Relaxed structures: Hf2Zr5TaN8

In Hf2Zr5TaN8, one N atom in 16 (site 8 of 8) was replaced by C or O. All runs used one cell of 32 atoms, in which the atoms and the lattice relaxed.

Hf2Zr5TaN8 (P1), relaxed in r2SCAN:
32
Lattice="-0.0003 -6.2951 0 6.1092 -1.5735 0.0211 1.2126 1.5738 9.7723" pbc="T T T"
N 6.102 -4.722 0.113
N 6.102 -1.574 0.113
Hf 4.055 -4.72 1.024
Hf 4.056 -1.572 1.024
N 2.4 -6.295 1.281
N 2.4 -3.147 1.281
Ta 0.809 -4.723 1.442
Ta 0.809 -1.576 1.442
N 4.907 -6.295 2.396
N 4.907 -3.148 2.396
Hf 2.877 -6.294 3.474
Hf 2.877 -3.147 3.474
N 1.251 -4.722 3.594
N 1.251 -1.574 3.594
Zr 5.718 -4.722 3.841
Zr 5.718 -1.574 3.841
N 3.664 -4.721 4.86
N 3.664 -1.574 4.86
Zr 1.625 -4.721 5.91
Zr 1.625 -1.573 5.91
N 6.102 -4.722 6.112
N 6.103 -1.574 6.112
Zr 4.474 -3.147 6.316
Zr 4.474 0 6.316
N 2.43 -3.147 7.349
N 2.43 0 7.349
Zr 6.493 -4.72 8.37
Zr 6.493 -1.572 8.37
N 4.876 -3.147 8.595
N 4.876 0 8.595
Zr 3.235 -4.722 8.797
Zr 3.236 -1.574 8.797

Hf2Zr5TaN8 (P1), relaxed in PBEsol:
32
Lattice="0.0004 -6.2572 -0.0002 6.0635 -1.5647 0.0153 1.1943 1.5645 9.7032" pbc="T T T"
N 6.06 -4.694 0.103
N 6.06 -1.566 0.103
Hf 4.022 -4.691 1.015
Hf 4.022 -1.563 1.015
N 2.377 -6.257 1.262
N 2.376 -3.129 1.262
Ta 0.8 -4.695 1.43
Ta 0.8 -1.567 1.431
N 4.871 -6.258 2.38
N 4.871 -3.129 2.38
Hf 2.853 -6.256 3.444
Hf 2.853 -3.128 3.444
N 1.235 -4.693 3.572
N 1.235 -1.564 3.572
Zr 5.672 -4.694 3.816
Zr 5.671 -1.565 3.816
N 3.635 -4.693 4.828
N 3.634 -1.564 4.828
Zr 1.609 -4.692 5.864
Zr 1.609 -1.563 5.864
N 6.053 -4.693 6.067
N 6.053 -1.565 6.067
Zr 4.436 -3.129 6.27
Zr 4.436 0 6.27
N 2.405 -3.129 7.292
N 2.405 0 7.293
Zr 6.439 -4.691 8.308
Zr 6.439 -1.563 8.308
N 4.831 -3.129 8.525
N 4.831 0 8.525
Zr 3.204 -4.694 8.725
Zr 3.204 -1.565 8.725

Hf2Zr5TaN8 (P1), relaxed in r2SCAN+D3(BJ)-ATM:
32
Lattice="-0.0003 -6.2818 -0.0001 6.0968 -1.5702 0.0213 1.2105 1.5706 9.7516" pbc="T T T"
N 6.089 -4.712 0.112
N 6.09 -1.571 0.112
Hf 4.046 -4.709 1.022
Hf 4.047 -1.569 1.022
N 2.395 -6.281 1.277
N 2.396 -3.141 1.277
Ta 0.807 -4.713 1.439
Ta 0.807 -1.573 1.439
N 4.896 -6.282 2.392
N 4.897 -3.141 2.392
Hf 2.872 -6.281 3.466
Hf 2.872 -3.14 3.466
N 1.249 -4.712 3.587
N 1.249 -1.571 3.587
Zr 5.707 -4.712 3.834
Zr 5.707 -1.571 3.834
N 3.657 -4.711 4.851
N 3.657 -1.57 4.851
Zr 1.622 -4.711 5.897
Zr 1.623 -1.57 5.897
N 6.091 -4.711 6.099
N 6.091 -1.571 6.099
Zr 4.465 -3.141 6.303
Zr 4.465 0 6.303
N 2.426 -3.141 7.333
N 2.426 0 7.333
Zr 6.48 -4.709 8.352
Zr 6.481 -1.569 8.352
N 4.866 -3.14 8.576
N 4.866 0 8.576
Zr 3.229 -4.712 8.777
Zr 3.229 -1.571 8.777

Hf2Zr5TaN8 (P1), relaxed in HSE06:
32
Lattice="-0.0012 -6.2786 -0.0002 6.072 -1.5685 0.0129 1.1925 1.5701 9.7394" pbc="T T T"
N 6.066 -4.708 0.096
N 6.067 -1.569 0.096
Hf 4.026 -4.707 1.013
Hf 4.027 -1.567 1.013
N 2.38 -6.278 1.271
N 2.381 -3.139 1.271
Ta 0.801 -4.71 1.435
Ta 0.802 -1.571 1.436
N 4.874 -6.278 2.386
N 4.875 -3.138 2.386
Hf 2.855 -6.277 3.464
Hf 2.856 -3.138 3.464
N 1.232 -4.709 3.587
N 1.233 -1.57 3.587
Zr 5.677 -4.708 3.823
Zr 5.677 -1.569 3.823
N 3.636 -4.708 4.848
N 3.637 -1.568 4.848
Zr 1.607 -4.708 5.892
Zr 1.608 -1.569 5.892
N 6.059 -4.708 6.083
N 6.059 -1.569 6.083
Zr 4.439 -3.138 6.289
Zr 4.44 0.001 6.289
N 2.406 -3.138 7.322
N 2.407 0.001 7.322
Zr 6.441 -4.707 8.33
Zr 6.442 -1.568 8.33
N 4.836 -3.138 8.553
N 4.836 0.001 8.553
Zr 3.206 -4.708 8.761
Zr 3.206 -1.569 8.761

Hf2Zr5TaN8 (P1), relaxed in HSE03:
32
Lattice="-0.0007 -6.28 0 6.0779 -1.5693 0.0142 1.1956 1.5702 9.7417" pbc="T T T"
N 6.073 -4.71 0.098
N 6.073 -1.57 0.098
Hf 4.032 -4.708 1.015
Hf 4.033 -1.568 1.015
N 2.383 -6.279 1.27
N 2.383 -3.139 1.27
Ta 0.802 -4.712 1.436
Ta 0.802 -1.572 1.436
N 4.88 -6.28 2.389
N 4.881 -3.14 2.389
Hf 2.857 -6.279 3.463
Hf 2.858 -3.139 3.463
N 1.234 -4.71 3.588
N 1.235 -1.57 3.588
Zr 5.684 -4.71 3.826
Zr 5.684 -1.57 3.826
N 3.641 -4.709 4.849
N 3.642 -1.569 4.849
Zr 1.61 -4.71 5.893
Zr 1.611 -1.57 5.893
N 6.066 -4.71 6.087
N 6.066 -1.57 6.087
Zr 4.445 -3.139 6.292
Zr 4.445 0.001 6.292
N 2.41 -3.139 7.323
N 2.41 0.001 7.323
Zr 6.45 -4.708 8.335
Zr 6.451 -1.568 8.335
N 4.842 -3.139 8.557
N 4.843 0.001 8.557
Zr 3.21 -4.71 8.763
Zr 3.211 -1.57 8.763

C substituting for N (site 8 of 8) in Hf2Zr5TaN8 (P1), 1 in 16, relaxed in r2SCAN:
32
Lattice="0.0023 -6.3105 0.0018 6.1128 -1.5799 0.0136 1.1998 1.5744 9.791" pbc="T T T"
N 6.109 -4.745 0.112
N 6.109 -1.571 0.115
Hf 4.056 -4.736 1.02
Hf 4.061 -1.575 1.028
N 2.406 -6.313 1.281
N 2.401 -3.156 1.278
Ta 0.814 -4.733 1.447
Ta 0.806 -1.584 1.439
N 4.906 -6.305 2.395
N 4.907 -3.167 2.39
Hf 2.874 -6.319 3.475
Hf 2.876 -3.155 3.47
N 1.248 -4.729 3.59
N 1.243 -1.587 3.584
Zr 5.723 -4.736 3.841
Zr 5.732 -1.581 3.845
N 3.664 -4.737 4.842
N 3.647 -1.579 4.845
Zr 1.608 -4.734 5.91
Zr 1.611 -1.584 5.914
N 6.099 -4.737 6.121
C 6.097 -1.581 6.123
Zr 4.48 -3.163 6.334
Zr 4.476 0.004 6.331
N 2.416 -3.155 7.383
N 2.436 -0.005 7.377
Zr 6.486 -4.737 8.386
Zr 6.473 -1.58 8.376
N 4.867 -3.163 8.621
N 4.87 0.002 8.623
Zr 3.222 -4.738 8.815
Zr 3.226 -1.577 8.813

C substituting for N (site 8 of 8) in Hf2Zr5TaN8 (P1), 1 in 16, relaxed in PBEsol:
32
Lattice="0.0022 -6.2711 0.0018 6.0677 -1.5699 0.0091 1.1839 1.5645 9.722" pbc="T T T"
N 6.067 -4.715 0.103
N 6.066 -1.562 0.106
Hf 4.023 -4.705 1.012
Hf 4.027 -1.565 1.018
N 2.381 -6.273 1.263
N 2.377 -3.135 1.26
Ta 0.805 -4.704 1.436
Ta 0.798 -1.573 1.429
N 4.872 -6.266 2.38
N 4.872 -3.147 2.375
Hf 2.852 -6.278 3.448
Hf 2.854 -3.136 3.443
N 1.234 -4.701 3.57
N 1.23 -1.576 3.565
Zr 5.677 -4.707 3.818
Zr 5.685 -1.571 3.818
N 3.637 -4.707 4.813
N 3.623 -1.57 4.816
Zr 1.596 -4.704 5.866
Zr 1.599 -1.574 5.87
N 6.051 -4.707 6.077
C 6.049 -1.571 6.078
Zr 4.44 -3.143 6.288
Zr 4.436 0.004 6.285
N 2.392 -3.136 7.327
N 2.409 -0.005 7.321
Zr 6.433 -4.706 8.324
Zr 6.422 -1.571 8.318
N 4.823 -3.143 8.549
N 4.826 0.002 8.552
Zr 3.192 -4.708 8.744
Zr 3.196 -1.568 8.741

C substituting for N (site 8 of 8) in Hf2Zr5TaN8 (P1), 1 in 16, relaxed in r2SCAN+D3(BJ)-ATM:
32
Lattice="0.0023 -6.2973 0.0018 6.1003 -1.5765 0.0136 1.1973 1.5711 9.7705" pbc="T T T"
N 6.097 -4.735 0.11
N 6.096 -1.568 0.113
Hf 4.047 -4.726 1.018
Hf 4.051 -1.572 1.026
N 2.401 -6.3 1.277
N 2.396 -3.149 1.275
Ta 0.812 -4.723 1.444
Ta 0.805 -1.581 1.436
N 4.896 -6.292 2.391
N 4.896 -3.16 2.386
Hf 2.868 -6.305 3.468
Hf 2.87 -3.149 3.463
N 1.246 -4.719 3.584
N 1.241 -1.584 3.578
Zr 5.711 -4.726 3.834
Zr 5.72 -1.578 3.838
N 3.657 -4.727 4.833
N 3.64 -1.576 4.836
Zr 1.606 -4.724 5.897
Zr 1.608 -1.58 5.901
N 6.087 -4.727 6.108
C 6.085 -1.578 6.11
Zr 4.471 -3.156 6.321
Zr 4.467 0.004 6.318
N 2.411 -3.148 7.367
N 2.43 -0.005 7.361
Zr 6.473 -4.727 8.368
Zr 6.461 -1.577 8.359
N 4.857 -3.156 8.602
N 4.86 0.002 8.604
Zr 3.216 -4.728 8.796
Zr 3.22 -1.574 8.794

C substituting for N (site 8 of 8) in Hf2Zr5TaN8 (P1), 1 in 16, relaxed in HSE06:
32
Lattice="0.0019 -6.297 0.0015 6.0748 -1.5761 0.0029 1.1755 1.5716 9.7571" pbc="T T T"
N 6.074 -4.734 0.092
N 6.075 -1.567 0.095
Hf 4.026 -4.725 1.006
Hf 4.033 -1.571 1.015
N 2.385 -6.3 1.27
N 2.38 -3.148 1.267
Ta 0.806 -4.722 1.441
Ta 0.797 -1.581 1.432
N 4.872 -6.291 2.383
N 4.872 -3.16 2.378
Hf 2.85 -6.305 3.463
Hf 2.853 -3.148 3.458
N 1.225 -4.719 3.582
N 1.221 -1.584 3.577
Zr 5.678 -4.726 3.821
Zr 5.687 -1.578 3.826
N 3.632 -4.726 4.827
N 3.615 -1.575 4.829
Zr 1.588 -4.725 5.89
Zr 1.591 -1.579 5.894
N 6.053 -4.726 6.09
C 6.05 -1.578 6.093
Zr 4.442 -3.155 6.306
Zr 4.438 0.005 6.304
N 2.411 -0.005 7.349
N 2.39 -3.148 7.353
Zr 6.432 -4.726 8.344
Zr 6.421 -1.576 8.334
N 4.825 -3.155 8.577
N 4.828 0.003 8.58
Zr 3.189 -4.727 8.777
Zr 3.193 -1.572 8.774

C substituting for N (site 8 of 8) in Hf2Zr5TaN8 (P1), 1 in 16, relaxed in HSE03:
32
Lattice="0.0021 -6.2973 0.0017 6.0812 -1.5764 0.0051 1.1801 1.5713 9.7602" pbc="T T T"
N 6.081 -4.735 0.095
N 6.081 -1.568 0.098
Hf 4.033 -4.725 1.009
Hf 4.038 -1.571 1.017
N 2.388 -6.3 1.269
N 2.383 -3.149 1.267
Ta 0.807 -4.723 1.441
Ta 0.799 -1.581 1.432
N 4.879 -6.292 2.387
N 4.879 -3.16 2.381
Hf 2.853 -6.305 3.464
Hf 2.856 -3.149 3.459
N 1.229 -4.719 3.584
N 1.225 -1.584 3.578
Zr 5.686 -4.726 3.825
Zr 5.695 -1.578 3.83
N 3.639 -4.726 4.83
N 3.622 -1.576 4.832
Zr 1.593 -4.725 5.892
Zr 1.595 -1.58 5.897
N 6.061 -4.726 6.095
C 6.059 -1.578 6.097
Zr 4.448 -3.155 6.31
Zr 4.445 0.004 6.307
N 2.395 -3.148 7.356
N 2.415 -0.005 7.352
Zr 6.442 -4.726 8.349
Zr 6.431 -1.576 8.34
N 4.832 -3.156 8.581
N 4.835 0.002 8.584
Zr 3.195 -4.727 8.78
Zr 3.199 -1.573 8.778

O substituting for N (site 8 of 8) in Hf2Zr5TaN8 (P1), 1 in 16, relaxed in r2SCAN:
32
Lattice="-0.0007 -6.2865 -0.0002 6.1191 -1.571 0.0302 1.2294 1.5721 9.7704" pbc="T T T"
N 6.114 -4.712 0.123
N 6.112 -1.573 0.122
Hf 4.06 -4.714 1.027
Hf 4.056 -1.573 1.02
N 2.406 -6.286 1.288
N 2.407 -3.143 1.29
Ta 0.815 -4.714 1.446
Ta 0.819 -1.571 1.451
N 4.917 -6.289 2.397
N 4.918 -3.14 2.4
Hf 2.885 -6.284 3.479
Hf 2.884 -3.144 3.48
N 1.255 -4.721 3.607
N 1.26 -1.563 3.611
Zr 5.73 -4.713 3.849
Zr 5.713 -1.571 3.81
N 3.673 -4.713 4.871
N 3.7 -1.572 4.877
Zr 1.657 -4.695 5.915
Zr 1.668 -1.59 5.914
N 6.12 -4.715 6.114
O 6.123 -1.57 6.109
Zr 4.468 -3.16 6.319
Zr 4.453 0.017 6.318
N 2.45 -3.145 7.343
N 2.426 0.003 7.339
Zr 6.514 -4.715 8.369
Zr 6.536 -1.571 8.414
N 4.9 -3.136 8.584
N 4.896 -0.006 8.58
Zr 3.26 -4.714 8.803
Zr 3.259 -1.573 8.799

O substituting for N (site 8 of 8) in Hf2Zr5TaN8 (P1), 1 in 16, relaxed in PBEsol:
32
Lattice="-0.0011 -6.2486 -0.0003 6.072 -1.5611 0.0241 1.2105 1.5628 9.7029" pbc="T T T"
N 6.07 -4.683 0.112
N 6.069 -1.563 0.111
Hf 4.026 -4.685 1.019
Hf 4.022 -1.562 1.013
N 2.381 -6.248 1.267
N 2.382 -3.124 1.268
Ta 0.805 -4.685 1.433
Ta 0.809 -1.562 1.438
N 4.879 -6.25 2.383
N 4.881 -3.121 2.385
Hf 2.858 -6.246 3.449
Hf 2.858 -3.124 3.449
N 1.237 -4.691 3.583
N 1.242 -1.555 3.587
Zr 5.681 -4.685 3.825
Zr 5.666 -1.561 3.789
N 3.641 -4.684 4.84
N 3.667 -1.562 4.846
Zr 1.638 -4.668 5.867
Zr 1.648 -1.579 5.867
N 6.068 -4.686 6.072
O 6.071 -1.56 6.069
Zr 4.431 -3.14 6.274
Zr 4.418 0.016 6.274
N 2.424 -3.126 7.287
N 2.399 0.003 7.283
Zr 6.459 -4.686 8.31
Zr 6.479 -1.561 8.353
N 4.854 -3.118 8.52
N 4.851 -0.005 8.516
Zr 3.226 -4.686 8.732
Zr 3.226 -1.563 8.728

O substituting for N (site 8 of 8) in Hf2Zr5TaN8 (P1), 1 in 16, relaxed in r2SCAN+D3(BJ)-ATM:
32
Lattice="-0.0007 -6.2734 -0.0002 6.1065 -1.5677 0.0301 1.2267 1.5687 9.7499" pbc="T T T"
N 6.101 -4.702 0.122
N 6.1 -1.57 0.12
Hf 4.051 -4.704 1.024
Hf 4.047 -1.57 1.018
N 2.401 -6.273 1.284
N 2.402 -3.136 1.286
Ta 0.813 -4.704 1.442
Ta 0.817 -1.568 1.448
N 4.906 -6.276 2.393
N 4.908 -3.134 2.395
Hf 2.879 -6.271 3.471
Hf 2.879 -3.137 3.473
N 1.252 -4.711 3.601
N 1.257 -1.56 3.605
Zr 5.718 -4.704 3.842
Zr 5.701 -1.568 3.804
N 3.666 -4.703 4.861
N 3.692 -1.569 4.867
Zr 1.654 -4.686 5.902
Zr 1.664 -1.586 5.901
N 6.108 -4.705 6.101
O 6.111 -1.566 6.097
Zr 4.459 -3.153 6.306
Zr 4.444 0.016 6.305
N 2.445 -3.139 7.327
N 2.421 0.003 7.324
Zr 6.501 -4.705 8.352
Zr 6.522 -1.568 8.396
N 4.889 -3.13 8.566
N 4.886 -0.006 8.561
Zr 3.253 -4.704 8.784
Zr 3.252 -1.57 8.78

O substituting for N (site 8 of 8) in Hf2Zr5TaN8 (P1), 1 in 16, relaxed in HSE06:
32
Lattice="-0.0002 -6.271 -0.0003 6.0798 -1.5675 0.0217 1.2079 1.5683 9.74" pbc="T T T"
N 6.076 -4.701 0.106
N 6.074 -1.57 0.105
Hf 4.03 -4.703 1.013
Hf 4.025 -1.569 1.006
N 2.386 -6.27 1.279
N 2.387 -3.135 1.282
Ta 0.808 -4.703 1.441
Ta 0.811 -1.568 1.446
N 4.884 -6.273 2.387
N 4.885 -3.133 2.389
Hf 2.866 -6.269 3.47
Hf 2.865 -3.137 3.471
N 1.237 -4.709 3.603
N 1.243 -1.559 3.607
Zr 5.687 -4.702 3.831
Zr 5.67 -1.568 3.792
N 3.646 -4.701 4.859
N 3.673 -1.568 4.866
Zr 1.64 -4.682 5.9
Zr 1.651 -1.585 5.899
N 6.075 -4.704 6.085
O 6.079 -1.566 6.079
Zr 4.431 -3.153 6.294
Zr 4.415 0.017 6.293
N 2.425 -3.138 7.319
N 2.4 0.002 7.315
Zr 6.459 -4.702 8.331
Zr 6.481 -1.566 8.374
N 4.856 -3.129 8.544
N 4.852 -0.006 8.539
Zr 3.23 -4.703 8.771
Zr 3.228 -1.57 8.767

O substituting for N (site 8 of 8) in Hf2Zr5TaN8 (P1), 1 in 16, relaxed in HSE03:
32
Lattice="-0.0005 -6.2726 -0.0003 6.0855 -1.5677 0.0226 1.2106 1.5687 9.7424" pbc="T T T"
N 6.082 -4.702 0.107
N 6.08 -1.57 0.107
Hf 4.035 -4.704 1.016
Hf 4.03 -1.569 1.009
N 2.388 -6.272 1.278
N 2.389 -3.136 1.28
Ta 0.808 -4.704 1.44
Ta 0.812 -1.568 1.446
N 4.889 -6.275 2.389
N 4.89 -3.133 2.392
Hf 2.866 -6.27 3.469
Hf 2.866 -3.137 3.47
N 1.238 -4.71 3.602
N 1.244 -1.559 3.607
Zr 5.693 -4.703 3.834
Zr 5.676 -1.568 3.795
N 3.649 -4.702 4.861
N 3.677 -1.569 4.867
Zr 1.642 -4.684 5.9
Zr 1.653 -1.586 5.899
N 6.081 -4.705 6.089
O 6.085 -1.566 6.084
Zr 4.437 -3.154 6.297
Zr 4.421 0.017 6.296
N 2.429 -3.138 7.319
N 2.403 0.003 7.316
Zr 6.468 -4.703 8.335
Zr 6.489 -1.567 8.379
N 4.862 -3.13 8.548
N 4.859 -0.006 8.543
Zr 3.233 -4.704 8.772
Zr 3.232 -1.57 8.768
